Relaxed structures: Mg3Cd2Zn3O8

In Mg3Cd2Zn3O8, one O atom in 16 (site 4 of 8) was replaced by N, S or Cl. All runs used one cell of 32 atoms, in which the atoms and the lattice relaxed.

Mg3Cd2Zn3O8 (Cm), relaxed in r2SCAN:
{"group": "Cm", "cell": {"a": 22.328, "b": 3.32, "c": 5.74, "beta": 104.89}, "sites": [["Cd", "2a", 0.3774, 0.5, 0.8766], ["Cd", "2a", 0.3781, 0, 0.3785], ["Mg", "2a", 0.1241, 0.5, 0.6229], ["Mg", "2a", 0.1241, 0, 0.1251], ["Mg", "2a", 0.2435, 0.5, 0.0788], ["O", "2a", 0.0982, 0, 0.4318], ["O", "2a", 0.0989, 0.5, 0.9325], ["O", "2a", 0.2152, 0, 0.213], ["O", "2a", 0.2152, 0.5, 0.717], ["O", "2a", 0.333, 0, 0.666], ["O", "2a", 0.3339, 0.5, 0.1678], ["O", "2a", 0.4804, 0.5, 0.98], ["O", "2a", 0.4807, 0, 0.481], ["Zn", "2a", 0.0074, 0, 0.3406], ["Zn", "2a", 0.0078, 0.5, 0.8415], ["Zn", "2a", 0.2421, 0, 0.5737]]}

Mg3Cd2Zn3O8 (Cm), relaxed in PBEsol:
{"group": "Cm", "cell": {"a": 22.299, "b": 3.32, "c": 5.737, "beta": 104.9}, "sites": [["Cd", "2a", 0.3776, 0.5, 0.8759], ["Cd", "2a", 0.3784, 0, 0.3794], ["Mg", "2a", 0.1237, 0.5, 0.6223], ["Mg", "2a", 0.1238, 0, 0.125], ["Mg", "2a", 0.2439, 0.5, 0.0795], ["O", "2a", 0.0979, 0, 0.4315], ["O", "2a", 0.0987, 0.5, 0.9323], ["O", "2a", 0.2153, 0, 0.2138], ["O", "2a", 0.2154, 0.5, 0.7165], ["O", "2a", 0.333, 0, 0.6662], ["O", "2a", 0.3347, 0.5, 0.1685], ["O", "2a", 0.4803, 0.5, 0.9796], ["O", "2a", 0.4807, 0, 0.481], ["Zn", "2a", 0.0069, 0, 0.3401], ["Zn", "2a", 0.0076, 0.5, 0.8414], ["Zn", "2a", 0.2421, 0, 0.5736]]}

N substituting for O (site 4 of 8) in Mg3Cd2Zn3O8 (Cm), 1 in 16, spin-polarized, relaxed in r2SCAN:
32
Lattice="1.5112 -3.3233 -5.5375 1.5012 3.3579 -5.5608 9.6882 -1.704 5.4658" pbc="T T T"
O 5.249 -1.679 -5.563
O 5.227 1.67 -5.563
O 1.9 -0.029 -5.503
Zn 7.139 -1.664 -5.065
Cd 4.048 -0.01 -4.942
O 10.16 -1.654 -4.283
O 7.479 -3.33 -3.95
O 7.449 0.012 -3.999
Zn 12.077 -1.67 -3.849
Mg 9.408 -3.308 -3.54
Mg 9.366 0.019 -3.528
O 4.497 -3.326 -2.777
O 4.451 -0.015 -2.84
O 1.159 -1.659 -2.672
O 1.216 1.672 -2.732
Mg 6.38 -3.334 -2.256
Mg 6.329 0.002 -2.323
Cd 3.31 -1.669 -2.11
Cd 3.346 1.673 -2.135
O 9.36 0.005 -1.531
N 9.368 -3.342 -1.447
Zn 11.295 -3.404 -1.153
O 6.65 -1.635 -1.227
O 6.661 1.651 -1.241
Zn 11.27 -0.029 -1.07
Mg 8.543 -1.614 -0.734
Mg 8.557 1.622 -0.714
O 0.432 -0.008 0.079
Zn 5.624 -1.675 0.485
Cd 2.565 -0.012 0.661
O 8.644 -1.665 1.253
Zn 10.562 -1.713 1.689

N substituting for O (site 4 of 8) in Mg3Cd2Zn3O8 (Cm), 1 in 16, spin-polarized, relaxed in PBEsol:
32
Lattice="1.5111 -3.3291 -5.5384 1.5008 3.3529 -5.5554 9.6603 -1.6994 5.4549" pbc="T T T"
O 5.238 -1.683 -5.564
O 5.212 1.667 -5.559
O 1.901 -0.027 -5.496
Zn 7.13 -1.668 -5.071
Cd 4.041 -0.018 -4.944
O 10.144 -1.662 -4.29
O 7.453 -3.337 -3.972
O 7.429 0.005 -4.007
Zn 12.051 -1.676 -3.851
Mg 9.39 -3.321 -3.543
Mg 9.355 0.01 -3.534
O 4.478 -3.328 -2.787
O 4.425 -0.018 -2.844
O 1.161 -1.663 -2.67
O 1.215 1.671 -2.716
Mg 6.369 -3.337 -2.262
Mg 6.311 -0.002 -2.325
Cd 3.298 -1.675 -2.11
Cd 3.337 1.672 -2.134
N 9.344 -3.341 -1.471
O 9.342 0.001 -1.538
Zn 11.243 -3.392 -1.158
O 6.633 -1.64 -1.228
O 6.641 1.647 -1.241
Zn 11.245 -0.024 -1.075
Mg 8.54 -1.626 -0.737
Mg 8.551 1.628 -0.725
O 0.428 -0.001 0.078
Zn 5.612 -1.679 0.476
Cd 2.553 -0.009 0.655
O 8.632 -1.669 1.249
Zn 10.54 -1.706 1.691

S substituting for O (site 4 of 8) in Mg3Cd2Zn3O8 (Cm), 1 in 16, relaxed in r2SCAN:
32
Lattice="1.4834 -3.3611 -5.6374 1.4887 3.3699 -5.6412 9.796 -1.6783 5.6146" pbc="T T T"
Zn 1.907 -1.687 -6.532
O 5.199 -1.651 -5.651
O 1.963 0.047 -5.488
Zn 7.088 -1.646 -5.155
Cd 4.086 0.046 -4.934
O 10.193 -1.697 -4.346
O 7.481 0.009 -4.042
Zn 12.12 -1.699 -3.84
Mg 9.43 0.008 -3.538
O 4.53 -3.31 -2.787
O 4.46 -0.039 -2.829
O 1.082 -1.681 -2.726
O 1.286 1.689 -2.724
Mg 6.426 -3.346 -2.296
Mg 6.339 -0.011 -2.35
Cd 3.241 -1.69 -2.164
Cd 3.422 1.705 -2.145
S 9.553 -3.38 -1.502
O 9.433 0.008 -1.5
O 6.697 -1.637 -1.231
O 6.652 1.649 -1.245
Zn 11.36 0.023 -0.982
Mg 8.549 -1.513 -0.642
Mg 8.506 1.511 -0.648
O 3.752 -1.692 -0.063
O 0.533 -0.041 0.169
Zn 5.626 -1.706 0.467
Cd 2.681 -0.017 0.74
O 8.709 -1.662 1.298
O 5.913 0.005 1.533
Zn 10.63 -1.647 1.813
Mg 7.839 0.002 1.858

S substituting for O (site 4 of 8) in Mg3Cd2Zn3O8 (Cm), 1 in 16, relaxed in PBEsol:
32
Lattice="1.4828 -3.3586 -5.6315 1.4869 3.3677 -5.6359 9.7848 -1.6792 5.6081" pbc="T T T"
Zn 1.911 -1.684 -6.524
O 5.191 -1.654 -5.646
O 1.963 0.049 -5.483
Zn 7.08 -1.647 -5.152
Cd 4.08 0.043 -4.934
O 10.192 -1.693 -4.337
O 7.471 0.008 -4.044
Zn 12.114 -1.698 -3.834
Mg 9.427 0.007 -3.535
O 4.512 -3.308 -2.788
O 4.438 -0.041 -2.831
O 1.085 -1.679 -2.721
O 1.285 1.689 -2.72
Mg 6.323 -0.012 -2.351
Mg 6.413 -3.346 -2.294
Cd 3.231 -1.691 -2.16
Cd 3.411 1.704 -2.144
S 9.552 -3.379 -1.499
O 9.43 0.007 -1.501
O 6.686 -1.638 -1.229
O 6.64 1.647 -1.243
Zn 11.352 0.022 -0.981
Mg 8.544 -1.514 -0.64
Mg 8.499 1.509 -0.645
O 3.746 -1.692 -0.062
O 0.533 -0.039 0.169
Zn 5.62 -1.707 0.466
Cd 2.673 -0.02 0.736
O 8.709 -1.665 1.301
O 5.903 0.003 1.528
Zn 10.626 -1.646 1.814
Mg 7.833 0.001 1.855

Cl substituting for O (site 4 of 8) in Mg3Cd2Zn3O8 (Cm), 1 in 16, relaxed in r2SCAN:
32
Lattice="1.4799 -3.3555 -5.6213 1.4828 3.3576 -5.6218 9.8943 -1.6743 5.6301" pbc="T T T"
Zn 2.142 -1.684 -6.446
O 5.265 -1.659 -5.621
O 1.904 0.025 -5.493
Zn 7.128 -1.641 -5.119
Cd 4.103 0.036 -4.92
O 10.246 -1.689 -4.304
O 7.488 -3.353 -4.028
O 7.554 0.005 -4.002
Zn 12.228 -1.685 -3.778
Mg 9.484 0.004 -3.501
O 4.525 -3.32 -2.79
O 4.512 -0.03 -2.81
O 1.049 -1.68 -2.726
O 1.196 1.677 -2.72
Mg 6.392 -3.343 -2.297
Mg 6.383 -0.008 -2.332
Cd 3.258 -1.675 -2.147
Cd 3.396 1.683 -2.137
Cl 9.672 -3.363 -1.452
O 9.492 0.007 -1.474
O 6.785 -1.662 -1.219
O 6.757 1.668 -1.227
Zn 11.48 0.009 -0.955
Mg 8.597 -1.481 -0.602
Mg 8.569 1.484 -0.606
O 3.807 -1.682 -0.038
O 0.45 -0.031 0.139
Zn 5.66 -1.708 0.491
Cd 2.663 -0.017 0.715
O 8.767 -1.662 1.322
Zn 10.744 -1.666 1.849
Mg 7.913 0.002 1.855

Cl substituting for O (site 4 of 8) in Mg3Cd2Zn3O8 (Cm), 1 in 16, relaxed in PBEsol:
32
Lattice="1.477 -3.3551 -5.618 1.4808 3.3578 -5.6186 9.8741 -1.6731 5.6259" pbc="T T T"
Zn 2.147 -1.683 -6.439
O 5.245 -1.66 -5.621
O 1.913 0.027 -5.487
Zn 7.113 -1.642 -5.118
Cd 4.097 0.037 -4.921
O 10.238 -1.685 -4.297
O 7.533 0.005 -4.007
Zn 12.21 -1.684 -3.776
Mg 9.469 0.005 -3.499
O 4.491 -3.316 -2.794
O 4.481 -0.032 -2.814
O 1.059 -1.681 -2.723
O 1.203 1.678 -2.716
Mg 6.366 -3.342 -2.297
Mg 6.36 -0.008 -2.333
Cd 3.241 -1.673 -2.143
Cd 3.386 1.684 -2.136
O 9.485 0.01 -1.474
Cl 9.671 -3.362 -1.446
O 6.764 -1.662 -1.22
O 6.733 1.669 -1.229
Zn 11.462 0.011 -0.954
Mg 8.581 -1.48 -0.6
Mg 8.551 1.486 -0.606
O 3.795 -1.682 -0.04
O 0.461 -0.032 0.141
Zn 5.651 -1.706 0.489
Cd 2.658 -0.019 0.712
O 8.762 -1.663 1.327
O 5.985 0.004 1.587
Zn 10.729 -1.664 1.849
Mg 7.896 0.004 1.854
